GeBiSbSe4 (I-4m2)

GeBiSbSe4 was built from GeBiSbTe4 (I-4m2; itself made from GeSb2Te4 by substitution) by replacing Te by Se.

How was it computed?
PBE: plane-wave DFT (our DFT code), gave the structure
PET-OMat-S: machine-learned potential, relaxed for itself
rSCAN: meta-GGA DFT (VASP), relaxed for itself
PBEsol: plane-wave DFT (GPAW), relaxed for itself

Computing times, on virtual CPUs of a shared Intel Xeon (Granite Rapids) server
Method | k-points | One run
PBE (our DFT code) | 6×6×6 | 79 s on 1 CPU
PBEsol (GPAW) | 6×6×6 | not given
rSCAN (VASP) | 6×6×6 | not given
PET-OMat-S | n/a | under 1 s on 1 CPU
One run is the wall time to compute the 7-atom cell from scratch, at fixed geometry with those k-points, plus any analysis of its bands, orbitals and charges, which differs between methods.

A machine-learned potential finds that this structure, once disturbed, distorts and gains at least 45 meV per atom.

Where are the atoms?
data_GeBiSbSe4
_symmetry_space_group_name_H-M 'I-4m2'
_symmetry_Int_Tables_number 119
_cell_length_a 5.807
_cell_length_b 5.807
_cell_length_c 11.381
_cell_angle_alpha 90
_cell_angle_beta 90
_cell_angle_gamma 90
loop_
_atom_site_label
_atom_site_fract_x
_atom_site_fract_y
_atom_site_fract_z
Ge1 0 0 0
Sb1 0 0 0.5
Se1 0 0.5 0.0078
Se2 0 0 0.248
Bi1 0.5 0 0.25

Ge has 6 Se at 2.82 to 2.90 Å; Bi has 6 Se at 2.90 to 2.93 Å; Sb has 6 Se at 2.87 to 2.90 Å.

What is known of its stability?
At 0 K, PBE finds it unstable, with imaginary vibration at the zone centre (down to 135i cm⁻¹).

What does the calculation predict?
Method | Formation energy (eV/atom) | Volume per atom (Å³) | Highest TO phonon at Γ (cm⁻¹)
PBE | −0.191 | 27.41 | 132
PET-OMat-S | −0.183 | 27.44 | 131
rSCAN | n/a | 26.81 | n/a
PBEsol | n/a | 25.99 | n/a

It has no band gap in PBE.